InGa2AlSb4 (Ima2)

InGa2AlSb4 was derived from Ga3AlSb4 (Pmm2; itself made from GaSb by substitution) by rearranging the Al and Ga atoms into a pattern of space group Amm2, then replacing 33.3% of the Ga by In in an ordered pattern.

How was it computed?
VASP relaxed the cell in LDA, with PBE PAW potentials (Al, Ga_d, In_d, Sb), a 450 eV cutoff, Gaussian smearing of 0.02 eV. That geometry also served for r2SCAN+rVV10 (VASP). A copy was also relaxed with the machine-learned potential PET-MAD-S 1.6.

Computing times, on virtual CPUs of a shared server
Method | k-points | One run
LDA (VASP) | 4×4×4 | 3.6 min on 4 CPUs
r2SCAN+rVV10 (VASP) | 4×4×4 | 9.5 min on 6 CPUs
PET-MAD-S 1.6 | n/a | under 1 s on 1 CPU
One run is the wall time to compute the 16-atom cell from scratch, at fixed geometry with those k-points, plus any analysis of its bands, orbitals and charges, which differs between methods.

Where are the atoms?
The crystal is orthorhombic (Ima2). Its primitive cell in POSCAR format:
InGa2AlSb4
1.0
-4.3715 4.3696 6.1698
4.3715 -4.3696 6.1698
4.3715 4.3696 6.1698
Al Ga In Sb
2 4 2 8
Direct
0.4997 0.4997 0
0.4997 0.9997 0.5
0.9997 0.9997 0
0.9997 0.4997 0.5
0.4991 0.9995 0.0004
0 0.4995 0.9996
0.5006 0.4998 0.4992
0.999 0.9998 0.5008
0.6295 0.3698 0.7573
0.6295 0.8868 0.2402
0.127 0.3868 0.2427
0.127 0.8698 0.7598
0.1282 0.8707 0.2425
0.1133 0.3707 0.7575
0.6305 0.3714 0.2409
0.6124 0.8714 0.7591

What does the calculation predict?
Property | LDA | PET-MAD-S 1.6 | r2SCAN+rVV10
Band gap (eV) | 0.02 | n/a | 0.45
Formation energy (eV/atom) | −0.103 | −0.228 | n/a
Volume per atom (Å³) | 29.46 | 30.56 | n/a
Bulk modulus (GPa) | n/a | 47 | n/a

The LDA gap is so narrow that the bands may be crossed or inverted.

What is known of its stability?
At 0 K, PET-MAD-S 1.6 finds no imaginary vibration at the zone centre. Its LDA energy of mixing from Ga3AlSb4 and In3AlSb4 in the Amm2 structure is +8 meV/atom.